Relaxed structures: SrNi2Ga2

The crystal structure of SrNi2Ga2 was changed from I4/mmm to P4/nmm or Fddd. The composition was held, and the atoms and the lattice relaxed within each structure's symmetry.

SrNi2Ga2 (I4/mmm), relaxed in HISS (doubtful: it relaxed to a cell whose proportions differ from the given one's by over 8%):
{"group": "I4/mmm", "cell": {"a": 4.349, "c": 9.723}, "sites": [["Ga", "4e", 0, 0, 0.3444], ["Ni", "4d", 0, 0.5, 0.25], ["Sr", "2a", 0, 0, 0]]}

SrNi2Ga2 (I4/mmm), relaxed in HSE06 (doubtful: it relaxed to a cell whose proportions differ from the given one's by over 8%):
{"group": "I4/mmm", "cell": {"a": 4.353, "c": 9.787}, "sites": [["Ga", "4e", 0, 0, 0.3465], ["Ni", "4d", 0, 0.5, 0.25], ["Sr", "2a", 0, 0, 0]]}

SrNi2Ga2 (P4/nmm), relaxed in PBEsol:
{"group": "P4/nmm", "origin": 2, "cell": {"a": 4.209, "c": 9.726}, "sites": [["Ga", "2b", 0.25, 0.75, 0.5], ["Ga", "2c", 0.25, 0.25, 0.1176], ["Ni", "2a", 0.25, 0.75, 0], ["Ni", "2c", 0.25, 0.25, 0.3718], ["Sr", "2c", 0.25, 0.25, 0.7565]]}

SrNi2Ga2 (P4/nmm), relaxed in HISS:
{"group": "P4/nmm", "origin": 2, "cell": {"a": 4.329, "c": 9.378}, "sites": [["Ga", "2b", 0.25, 0.75, 0.5], ["Ga", "2c", 0.25, 0.25, 0.113], ["Ni", "2a", 0.25, 0.75, 0], ["Ni", "2c", 0.25, 0.25, 0.3802], ["Sr", "2c", 0.25, 0.25, 0.759]]}

SrNi2Ga2 (P4/nmm), relaxed in HSE06:
{"group": "P4/nmm", "origin": 2, "cell": {"a": 4.335, "c": 9.469}, "sites": [["Ga", "2b", 0.25, 0.75, 0.5], ["Ga", "2c", 0.25, 0.25, 0.114], ["Ni", "2a", 0.25, 0.75, 0], ["Ni", "2c", 0.25, 0.25, 0.3785], ["Sr", "2c", 0.25, 0.25, 0.7587]]}

SrNi2Ga2 (Fddd), relaxed in PBEsol:
{"group": "Fddd", "origin": 2, "cell": {"a": 5.632, "b": 10.363, "c": 12.451}, "sites": [["Ga", "16f", 0.125, 0.312, 0.125], ["Ni", "16g", 0.125, 0.125, 0.0167], ["Sr", "8b", 0.125, 0.125, 0.625]]}

SrNi2Ga2 (Fddd), relaxed in HISS:
{"group": "Fddd", "origin": 2, "cell": {"a": 5.654, "b": 10.409, "c": 12.652}, "sites": [["Ga", "16f", 0.125, 0.3055, 0.125], ["Ni", "16g", 0.125, 0.125, 0.0122], ["Sr", "8b", 0.125, 0.125, 0.625]]}

SrNi2Ga2 (Fddd), relaxed in HSE06:
{"group": "Fddd", "origin": 2, "cell": {"a": 5.694, "b": 10.452, "c": 12.65}, "sites": [["Ga", "16f", 0.125, 0.3071, 0.125], ["Ni", "16g", 0.125, 0.125, 0.0132], ["Sr", "8b", 0.125, 0.125, 0.625]]}
